Relaxed structures: InGeS3

Biaxial strain was applied to InGeS3 in the (001) plane. Positive strain is tensile. Indices refer to the conventional cell of the ordered crystal (C2/m). The atoms and the rest of the lattice relaxed, so that the only stress is the imposed one.

InGeS3 (C2/m), relaxed in LDA (CP2K):
{"group": "C2/m", "cell": {"a": 12.147, "b": 3.595, "c": 9.82, "beta": 90.73}, "sites": [["Ge", "4i", 0.1031, 0.5, 0.8055], ["In", "4i", 0.0946, 0, 0.4247], ["S", "4i", 0.0766, 0.5, 0.2341], ["S", "4i", 0.1495, 0, 0.9326], ["S", "4i", 0.1907, 0.5, 0.61]]}

InGeS3 (C2/m), -1% biaxial strain in the (001) plane, relaxed in r2SCAN+D3(BJ) (our DFT code):
{"group": "C2/m", "cell": {"a": 12.214, "b": 3.591, "c": 10.244, "beta": 90.0}, "sites": [["Ge", "4i", 0.1014, 0.5, 0.7982], ["In", "4i", 0.0953, 0, 0.4265], ["S", "4i", 0.0774, 0.5, 0.2415], ["S", "4i", 0.1462, 0, 0.9208], ["S", "4i", 0.1906, 0.5, 0.6097]]}

InGeS3 (C2/m), -1% biaxial strain in the (001) plane, relaxed in rVV10 (our DFT code):
{"group": "C2/m", "cell": {"a": 12.257, "b": 3.681, "c": 10.362, "beta": 91.14}, "sites": [["Ge", "4i", 0.1071, 0.5, 0.1947], ["In", "4i", 0.0934, 0, 0.5836], ["S", "4i", 0.075, 0.5, 0.7667], ["S", "4i", 0.1497, 0, 0.0708], ["S", "4i", 0.1921, 0.5, 0.3887]]}

InGeS3 (C2/m), -1% biaxial strain in the (001) plane, relaxed in LDA (CP2K):
{"group": "C2/m", "cell": {"a": 12.031, "b": 3.56, "c": 9.955, "beta": 90.09}, "sites": [["Ge", "4i", 0.1038, 0.5, 0.1955], ["In", "4i", 0.0943, 0, 0.5779], ["S", "4i", 0.0772, 0.5, 0.7665], ["S", "4i", 0.1497, 0, 0.0692], ["S", "4i", 0.1907, 0.5, 0.3901]]}

InGeS3 (C2/m), -2% biaxial strain in the (001) plane, relaxed in r2SCAN+D3(BJ) (our DFT code) (doubtful: two programs disagree under rVV10):
{"group": "C2/m", "cell": {"a": 12.089, "b": 3.555, "c": 10.383, "beta": 90.82}, "sites": [["Ge", "4i", 0.1028, 0.5, 0.2021], ["In", "4i", 0.0947, 0, 0.5767], ["S", "4i", 0.0777, 0.5, 0.7594], ["S", "4i", 0.1466, 0, 0.0801], ["S", "4i", 0.191, 0.5, 0.3901]]}

InGeS3 (C2/m), -2% biaxial strain in the (001) plane, relaxed in rVV10 (our DFT code) (doubtful: two programs disagree under rVV10):
{"group": "C2/m", "cell": {"a": 12.134, "b": 3.644, "c": 10.526, "beta": 92.13}, "sites": [["Ge", "4i", 0.1093, 0.5, 0.1954], ["In", "4i", 0.0918, 0, 0.5878], ["S", "4i", 0.0746, 0.5, 0.768], ["S", "4i", 0.1503, 0, 0.0722], ["S", "4i", 0.1933, 0.5, 0.3882]]}

InGeS3 (C2/m), -2% biaxial strain in the (001) plane, relaxed in LDA (CP2K):
{"group": "C2/m", "cell": {"a": 11.908, "b": 3.524, "c": 10.097, "beta": 90.97}, "sites": [["Ge", "4i", 0.1051, 0.5, 0.1962], ["In", "4i", 0.0937, 0, 0.5811], ["S", "4i", 0.0776, 0.5, 0.7674], ["S", "4i", 0.1501, 0, 0.0708], ["S", "4i", 0.1911, 0.5, 0.39]]}

InGeS3 (C2/m), -3% biaxial strain in the (001) plane, relaxed in r2SCAN+D3(BJ) (our DFT code):
{"group": "C2/m", "cell": {"a": 11.952, "b": 3.519, "c": 10.542, "beta": 91.78}, "sites": [["Ge", "4i", 0.1049, 0.5, 0.2024], ["In", "4i", 0.0936, 0, 0.5809], ["S", "4i", 0.0774, 0.5, 0.7608], ["S", "4i", 0.1472, 0, 0.081], ["S", "4i", 0.1918, 0.5, 0.3896]]}

InGeS3 (C2/m), -3% biaxial strain in the (001) plane, relaxed in rVV10 (our DFT code) (doubtful: this method may have relaxed the cell to another structure than the given one):
{"group": "C2/m", "cell": {"a": 12.037, "b": 3.606, "c": 11.013, "beta": 96.58}, "sites": [["Ge", "4i", 0.1263, 0.5, 0.1937], ["In", "4i", 0.0752, 0, 0.6105], ["S", "4i", 0.0607, 0.5, 0.7771], ["S", "4i", 0.1545, 0, 0.072], ["S", "4i", 0.2117, 0.5, 0.3824]]}

InGeS3 (C2/m), -3% biaxial strain in the (001) plane, relaxed in LDA (CP2K):
{"group": "C2/m", "cell": {"a": 11.773, "b": 3.488, "c": 10.257, "beta": 91.98}, "sites": [["Ge", "4i", 0.1073, 0.5, 0.1967], ["In", "4i", 0.0922, 0, 0.5855], ["S", "4i", 0.0774, 0.5, 0.7689], ["S", "4i", 0.1507, 0, 0.0721], ["S", "4i", 0.1919, 0.5, 0.3896]]}

InGeS3 (C2/m), -3% biaxial strain in the (001) plane, other dimensions held, relaxed in r2SCAN+D3(BJ) (our DFT code):
{"group": "C2/m", "cell": {"a": 11.968, "b": 3.519, "c": 10.112, "beta": 90.77}, "sites": [["Ge", "4i", 0.1032, 0.5, 0.8038], ["In", "4i", 0.0945, 0, 0.425], ["S", "4i", 0.0788, 0.5, 0.2365], ["S", "4i", 0.1492, 0, 0.9295], ["S", "4i", 0.1909, 0.5, 0.6127]]}

InGeS3 (C2/m), -3% biaxial strain in the (001) plane, other dimensions held, relaxed in rVV10 (our DFT code):
{"group": "C2/m", "cell": {"a": 12.009, "b": 3.606, "c": 10.206, "beta": 90.2}, "sites": [["Ge", "4i", 0.1067, 0.5, 0.1902], ["In", "4i", 0.093, 0, 0.5828], ["S", "4i", 0.0781, 0.5, 0.7704], ["S", "4i", 0.1513, 0, 0.0634], ["S", "4i", 0.1911, 0.5, 0.3865]]}

InGeS3 (C2/m), -3% biaxial strain in the (001) plane, other dimensions held, relaxed in LDA (CP2K):
{"group": "C2/m", "cell": {"a": 11.789, "b": 3.488, "c": 9.815, "beta": 90.79}, "sites": [["Ge", "4i", 0.1042, 0.5, 0.8096], ["In", "4i", 0.0936, 0, 0.4216], ["S", "4i", 0.0798, 0.5, 0.2292], ["S", "4i", 0.1518, 0, 0.939], ["S", "4i", 0.1905, 0.5, 0.6129]]}
